Relaxed structures: BiRuO3

One point defect at a time was put into BiRuO3: O vacancy; Bi-on-Ru antisite; Ru-on-Bi antisite. The perfect cell has 30 atoms. Its lattice was held, and the atoms relaxed.

A neutral O vacancy in BiRuO3 (R3c), 30-atom cell, relaxed in PBE (VASP):
29
Lattice="-5.7961 0 0 -2.898 5.0195 0 0 0 -12.7307" pbc="T T T"
Ru -2.869 1.688 -11.955
O -2.352 3.52 -11.16
O -1.565 0.325 -11.126
O -4.706 1.24 -11.147
Bi -5.79 3.355 -10.852
Ru -5.76 0.032 -9.874
O -6.301 1.873 -9.056
O -4.143 3.641 -9.003
O -6.806 4.584 -9.04
Bi -2.898 1.634 -8.733
Ru -5.734 3.407 -7.653
O -4.513 1.876 -6.963
O -1.879 2.994 -6.89
Bi -3.268 4.889 -6.805
Ru -2.94 1.574 -5.728
O -1.065 1.216 -4.857
Bi -5.821 3.376 -4.862
O -3.47 3.472 -4.838
O -4.119 0.316 -4.685
Ru -5.773 0 -3.6
O -4.563 4.66 -2.518
O -5.273 1.579 -2.422
O -7.591 3.775 -2.407
Bi -2.896 1.671 -2.285
Ru -5.784 3.348 -1.484
O -3.375 0.126 -0.511
O -1.269 2.02 -0.498
O -3.971 2.905 -0.518
Bi -5.759 0.003 -0.337

A neutral Bi-on-Ru antisite in BiRuO3 (R3c), 30-atom cell, relaxed in PBE (VASP):
30
Lattice="-5.7961 0 0 -2.898 5.0195 0 0 0 -12.7307" pbc="T T T"
Ru -2.898 1.673 -12.229
O -1.941 0.4 -11.104
O -4.479 1.481 -11.104
O -2.274 3.139 -11.104
Bi -5.796 3.346 -10.842
Bi 0 0 -9.991
O -6.316 1.886 -8.827
O -4.272 3.626 -8.827
O -6.8 4.527 -8.827
Bi -2.898 1.673 -8.608
Ru -5.796 3.346 -7.579
O -2.363 0.179 -6.787
O -4.459 1.956 -6.787
O -1.872 2.884 -6.787
Bi 0 0 -6.532
Ru -2.898 1.673 -5.499
O -4.242 0.267 -4.748
O -1.009 1.212 -4.748
O -3.444 3.54 -4.748
Bi -5.796 3.346 -4.626
Ru 0 0 -3.432
O -5.213 1.874 -2.735
O -7.363 3.578 -2.735
O -4.812 4.587 -2.735
Bi -2.898 1.673 -2.645
Ru -5.796 3.346 -1.466
Bi 0 0 -0.685
O -3.5 0.121 -0.659
O -1.253 1.927 -0.659
O -3.941 2.971 -0.659

A neutral Ru-on-Bi antisite in BiRuO3 (R3c), 30-atom cell, relaxed in PBE (VASP):
30
Lattice="-5.7961 0 0 -2.898 5.0195 0 0 0 -12.7307" pbc="T T T"
Ru -2.898 1.673 -11.927
O -1.553 0.266 -11.164
O -4.789 1.212 -11.164
O -2.352 3.541 -11.164
Bi -5.796 3.346 -10.909
Ru 0 0 -9.845
O -6.397 1.852 -9.039
O -4.201 3.573 -9.039
O -6.789 4.614 -9.039
Bi -2.898 1.673 -8.861
Ru -5.796 3.346 -7.746
O -4.838 1.815 -6.764
O -7.601 3.282 -6.764
O -4.949 4.942 -6.764
Ru 0 0 -6.094
Ru -2.898 1.673 -5.893
O -4.137 0.301 -4.914
O -1.09 1.287 -4.914
O -3.467 3.432 -4.914
Bi -5.796 3.346 -4.615
Ru 0 0 -3.614
O -5.266 1.746 -2.666
O -7.447 3.688 -2.666
O -4.675 4.605 -2.666
Bi -2.898 1.673 -2.308
Ru -5.796 3.346 -1.422
O -3.405 0.151 -0.537
O -1.326 1.995 -0.537
O -3.963 2.873 -0.537
Bi 0 0 -0.233
